Relaxed structures: BaTiO3

Superlattices of BaTiO3 and SrTiO3 were built with (100) interfaces. Each has n planes of Ba and then n of Sr, and n was varied. Each stands free: its atoms and lattice relaxed, so the two kinds of layer share one in-plane lattice. The two pure crystals are given unstrained, in the same structure.

BaSrTi2O6 (Pmm2), 1 + 1 superlattice, relaxed in PBE (ABINIT) (doubtful):
{"group": "Pmm2", "cell": {"a": 3.956, "b": 7.91, "c": 4.078}, "sites": [["Ba", "1d", 0.5, 0.5, 0.5845], ["O", "1a", 0, 0, 0.0503], ["O", "1b", 0, 0.5, 0.0648], ["O", "2g", 0, 0.2409, 0.5503], ["O", "2h", 0.5, 0.2434, 0.059], ["Sr", "1c", 0.5, 0, 0.6013], ["Ti", "2g", 0, 0.2452, 0.1003]]}

BaSrTi2O6 (Pmm2), 2 + 2 superlattice, relaxed in PBE (ABINIT) (doubtful):
{"group": "Pmm2", "cell": {"a": 3.956, "b": 15.825, "c": 4.079}, "sites": [["Ba", "2h", 0.5, 0.3726, 0.5842], ["O", "1a", 0, 0, 0.5497], ["O", "1b", 0, 0.5, 0.5504], ["O", "1c", 0.5, 0, 0.0558], ["O", "1d", 0.5, 0.5, 0.061], ["O", "2g", 0, 0.1229, 0.0495], ["O", "2g", 0, 0.243, 0.5501], ["O", "2g", 0, 0.3729, 0.065], ["O", "2h", 0.5, 0.2444, 0.0589], ["Sr", "2h", 0.5, 0.1228, 0.6029], ["Ti", "1a", 0, 0, 0.1007], ["Ti", "1b", 0, 0.5, 0.1], ["Ti", "2g", 0, 0.2453, 0.1005]]}
